Crystal record: BaHfSiCl (R3m)

BaHfSiCl was built from BaHfCCl (R3m; itself made from La2CCl by substitution) by replacing C by Si.

The geometry is from PBE (Quantum ESPRESSO, 45 Ry cutoff) under symmetry constraints. Values from the machine-learned potential PET-MAD-S 1.6 follow a separate relaxation.

Computing times, on virtual CPUs of a shared server
Method | k-points | One run
PBE (Quantum ESPRESSO) | 11×11×11 | 2.6 min on 4 CPUs
revTPSS (VASP) | 11×11×11 | not given
PET-MAD-S 1.6 | n/a | under 1 s on 1 CPU
One run is the wall time to compute the 4-atom cell from scratch, at fixed geometry with those k-points, plus any analysis of its bands, orbitals and charges, which differs between methods.

The density of states is a broadened average over interpolated bands, and can be 20% or more from the value at the Fermi level itself. The Fermi velocity is from interpolated bands, which at times puts it 10 to 20% too low.

The crystal is trigonal (R3m). Its primitive cell in POSCAR format:
BaHfSiCl
1.0
-4.0789 0 0
2.0395 -3.5325 0
2.0395 1.1775 7.4804
Si Cl Ba Hf
1 1 1 1
Direct
0.0362 0.5181 0.5542
0.97 0.985 0.9551
0.5183 0.7592 0.2775
0.4755 0.2378 0.7133

Property | PBE | PET-MAD-S 1.6
Formation energy (eV/atom) | −0.742 | −0.880
Volume per atom (Å³) | 26.95 | 26.63
Density of states at E_F (states/eV per atom) | 0.54 | n/a
Mean Fermi velocity (10⁵ m/s) | 4.0 | n/a

It has no band gap in PBE, and the states at the Fermi level are mainly Hf d and Ba d.

At 0 K, PET-MAD-S 1.6 finds almost no stiffness against one strain.